Relaxed structures: MgMn4O8

In MgMn4O8, one O atom in 16 (site 4 of 4) was replaced by N, S or As. All runs used one cell of 26 atoms, in which the atoms and the lattice relaxed.

MgMn4O8 (C2), spin-polarized, relaxed in PBEsol:
{"group": "C2", "cell": {"a": 9.608, "b": 5.516, "c": 6.275, "beta": 128.61}, "sites": [["Mg", "2a", 0, 0.0035, 0], ["Mn", "4c", 0.1863, 0.5007, 0.936], ["Mn", "4c", 0.2444, 0.747, 0.4955], ["O", "4c", 0.0793, 0.4997, 0.3542], ["O", "4c", 0.0884, 0.9997, 0.3764], ["O", "4c", 0.2087, 0.763, 0.1521], ["O", "4c", 0.2106, 0.2382, 0.1541]]}

N substituting for O (site 4 of 4) in MgMn4O8 (C2), 1 in 16, spin-polarized, relaxed in PBEsol:
26
Lattice="-0.0012 -5.5079 -0.0092 4.7615 2.7552 -0.0657 1.7714 0.0165 9.8115" pbc="T T T"
Mn 2.742 0.003 0.261
O 1.423 -4.198 0.717
O 1.403 -1.315 0.739
O 4.131 -0.003 1.686
O 4.127 -2.771 1.756
Mn 5.166 1.358 2.362
Mn 5.196 -1.418 2.469
O 1.494 -2.775 3.051
O 1.522 -0.011 3.173
N 4.161 -1.376 4.051
O 4.251 1.347 4.11
Mn 2.911 0.012 4.595
Mg 0.931 -2.695 4.901
Mn 3.739 -2.658 5.163
O 2.309 -4.025 5.651
O 2.307 -1.414 5.682
O 4.967 -2.736 6.541
O 5.014 0.012 6.67
Mn 6.076 -1.365 7.252
Mn 1.344 -1.389 7.375
O 2.382 0.009 7.95
O 2.379 -2.741 8.061
O 5.116 -1.425 8.984
O 5.129 1.46 8.993
Mn 3.797 -2.74 9.488
Mg 1.778 -5.463 9.798

S substituting for O (site 4 of 4) in MgMn4O8 (C2), 1 in 16, spin-polarized, relaxed in PBEsol:
26
Lattice="0.1095 -5.5552 -0.0104 5.059 2.6795 0.0356 2.113 -0.0191 10.0518" pbc="T T T"
Mn 3.012 -2.811 0.142
Mn 3.28 -0.023 0.318
O 1.953 -1.339 0.639
O 2.007 -4.275 0.733
O 4.778 -2.91 1.564
O 4.675 -0.124 1.714
Mn 0.66 -1.404 2.332
Mn 0.63 -4.199 2.424
O 1.488 -2.788 3.193
O 1.586 0.001 3.273
S 4.151 -1.72 4.196
Mn 2.782 0.025 4.66
O 4.24 1.087 4.831
Mg 5.846 -0.056 5.093
O 2.155 -4.068 5.678
O 1.977 -1.228 5.653
Mn 3.802 -3.255 6.169
O 5.377 -2.852 7.118
O 5.483 -0.067 7.125
Mn 6.571 -1.476 7.53
Mn 6.6 1.368 7.466
O 2.792 -2.734 7.702
O 2.696 0.087 7.85
O 6.205 -1.473 9.395
O 6.122 1.384 9.362
Mg 2.682 0.006 9.817
